Relaxed structures: In2AlSb2As

Films of In2AlSb2As with (100) faces were cut to different thicknesses. Each has the bulk's composition, and bare surfaces. The in-plane lattice was held at the bulk's, and all atoms relaxed.

The (100) surface of In2AlSb2As (Imm2), 4.4 Å film, relaxed in PBEsol:
12
Lattice="13.2761 0 0 0 6.2171 0 0 0 15.199" pbc="T T F"
Sb 4.512 4.351 6.124
Sb 8.764 4.351 6.124
As 0 4.549 6.347
Al 6.638 3.255 7.28
In 2.144 3.405 7.333
In 11.132 3.405 7.333
Al 0 0.146 7.919
In 4.494 0.296 7.866
In 8.782 0.296 7.866
As 6.638 1.44 8.852
Sb 2.126 1.242 9.075
Sb 11.15 1.242 9.075

The (100) surface of In2AlSb2As (Imm2), 6.6 Å film, relaxed in PBEsol:
18
Lattice="13.2761 0 0 0 6.2171 0 0 0 17.3981" pbc="T T F"
Sb 4.568 4.64 6.15
Sb 8.708 4.64 6.15
As 0 4.827 6.408
In 2.152 3.413 6.906
In 11.124 3.413 6.906
Al 6.638 3.243 7.027
Sb 2.123 1.234 8.699
Sb 11.153 1.234 8.699
As 6.638 1.438 8.699
Al 0 5.779 8.699
In 4.544 5.951 8.699
In 8.732 5.951 8.699
Al 6.638 3.243 10.371
In 2.152 3.413 10.493
In 11.124 3.413 10.493
As 0 4.827 10.991
Sb 4.568 4.64 11.248
Sb 8.708 4.64 11.248

The (100) surface of In2AlSb2As (Imm2), 8.8 Å film, relaxed in PBEsol:
24
Lattice="13.2761 0 0 0 6.2171 0 0 0 19.5971" pbc="T T F"
Sb 4.572 4.607 6.113
Sb 8.705 4.607 6.113
As 0 4.844 6.399
In 2.15 3.489 7.027
In 11.126 3.489 7.027
Al 6.638 3.334 7.187
In 4.537 6.106 8.52
In 8.739 6.106 8.52
Al 0 5.895 8.611
Sb 2.108 1.318 8.768
Sb 11.168 1.318 8.768
As 6.638 1.515 8.826
Sb 4.53 4.427 10.83
Sb 8.746 4.427 10.83
As 0 4.623 10.771
Al 6.638 2.786 10.986
In 2.101 2.997 11.077
In 11.175 2.997 11.077
Al 0 0.226 12.41
In 4.488 0.381 12.57
In 8.788 0.381 12.57
As 6.638 1.736 13.198
Sb 2.067 1.499 13.484
Sb 11.21 1.499 13.484
